Relaxed structures: MnFeGe

A uniaxial stress strained MnFeGe along [1-100]. Positive strain is tensile. The atoms and the rest of the lattice relaxed, so that the only stress is the imposed one.

MnFeGe (P63/mmc), +1% uniaxial strain along [1-100], spin-polarized, relaxed in r2SCAN (VASP) (doubtful: the cells may differ in a second way, such as a distortion that only some of them made, so their differences needn't come from the stated change):
{"group": "Cmcm", "cell": {"a": 4.092, "b": 7.323, "c": 5.233}, "sites": [["Fe", "4c", 0, 0.3065, 0.25], ["Ge", "4c", 0, 0.3542, 0.75], ["Mn", "4a", 0, 0, 0]]}

MnFeGe (P63/mmc), +2% uniaxial strain along [1-100], spin-polarized, relaxed in r2SCAN (VASP) (doubtful: the cells may differ in a second way, such as a distortion that only some of them made, so their differences needn't come from the stated change):
{"group": "Cmcm", "cell": {"a": 4.075, "b": 7.395, "c": 5.219}, "sites": [["Fe", "4c", 0, 0.3058, 0.25], ["Ge", "4c", 0, 0.3557, 0.75], ["Mn", "4a", 0, 0, 0]]}

MnFeGe (P63/mmc), +2% uniaxial strain along [1-100], spin-polarized, relaxed in PBEsol (GPAW) (doubtful: the cells may differ in a second way, such as a distortion that only some of them made, so their differences needn't come from the stated change):
{"group": "Cmcm", "cell": {"a": 4.007, "b": 7.163, "c": 4.96}, "sites": [["Fe", "4c", 0, 0.33, 0.25], ["Ge", "4c", 0, 0.3386, 0.75], ["Mn", "4a", 0, 0, 0]]}

MnFeGe (P63/mmc), +3% uniaxial strain along [1-100], spin-polarized, relaxed in r2SCAN (VASP) (doubtful: the cells may differ in a second way, such as a distortion that only some of them made, so their differences needn't come from the stated change):
{"group": "Cmcm", "cell": {"a": 4.059, "b": 7.468, "c": 5.206}, "sites": [["Fe", "4c", 0, 0.3051, 0.25], ["Ge", "4c", 0, 0.3571, 0.75], ["Mn", "4a", 0, 0, 0]]}

MnFeGe (P63/mmc), +3% uniaxial strain along [1-100], spin-polarized, relaxed in PBEsol (GPAW) (doubtful: the cells may differ in a second way, such as a distortion that only some of them made, so their differences needn't come from the stated change):
{"group": "Cmcm", "cell": {"a": 3.984, "b": 7.233, "c": 4.954}, "sites": [["Fe", "4c", 0, 0.3283, 0.25], ["Ge", "4c", 0, 0.3414, 0.75], ["Mn", "4a", 0, 0, 0]]}
